AlGaGe2O7 (Cc)

This crystal was modelled from Al2Ge2O7 (C2/c) by replacing 50% of the Al by Ga in an ordered pattern.

r2SCAN: meta-GGA DFT (VASP), gave the structure
HSE06: hybrid DFT (VASP), at the r2SCAN geometry
PBEsol: plane-wave DFT (VASP), relaxed for itself

Computing times, on virtual CPUs of a shared Intel Xeon server
Method | k-points | One run
r2SCAN (VASP) | 4×4×3 | 4.5 min on 4 CPUs
PBEsol (VASP) | 4×4×3 | 4 min on 2 CPUs
TPSS (VASP) | 4×4×3 | 6.4 min on 2 CPUs
mTASK (VASP) | 4×4×3 | 25 min on 2 CPUs
PBEsol0 (VASP) | 3×3×1 | 3 min on 16 CPUs
HSE06 (VASP) | 3×3×1 | 3.6 min on 16 CPUs
One run is the wall time to compute the 22-atom cell from scratch, at fixed geometry with those k-points, plus any analysis of its bands, orbitals and charges, which differs between methods.

Band gap (eV): r2SCAN gives 3.86, HSE06 gives 5.12, PBEsol gives 3.09
Formation energy (eV/atom): r2SCAN gives −2.224, PBEsol gives −2.088
Volume per atom (Å³): r2SCAN gives 11.80, PBEsol gives 11.84
Harmonic-mean electron mass (m_e): r2SCAN gives 0.359, PBEsol gives 0.341

In r2SCAN the gap is direct; the valence edge is mainly O p; the conduction edge is mainly O s and Ge s.

At 0 K, the machine-learned potential SevenNet-l3i5 finds no imaginary vibration at the zone centre.

data_AlGaGe2O7
_symmetry_space_group_name_H-M 'Cc'
_symmetry_Int_Tables_number 9
_cell_length_a 7.206
_cell_length_b 7.888
_cell_length_c 9.792
_cell_angle_alpha 90
_cell_angle_beta 111.09
_cell_angle_gamma 90
loop_
_atom_site_label
_atom_site_fract_x
_atom_site_fract_y
_atom_site_fract_z
O1 0.0034 0.3278 0.2512
O2 0.1083 0.0774 0.6043
O3 0.4025 0.4113 0.3946
O4 0.2093 0.7332 0.369
O5 0.2883 0.224 0.1299
O6 0.1973 0.5749 0.0996
O7 0.2895 0.0675 0.4011
Al1 0.1736 0.0773 0.9789
Ga1 0.3242 0.4277 0.0208
Ge1 0.2437 0.2463 0.2957
Ge2 0.26 0.2452 0.7051

Al has 5 O at 1.74 to 1.91 Å; Ga has 5 O at 1.81 to 2.00 Å; Ge has 4 O at 1.71 to 1.78 Å.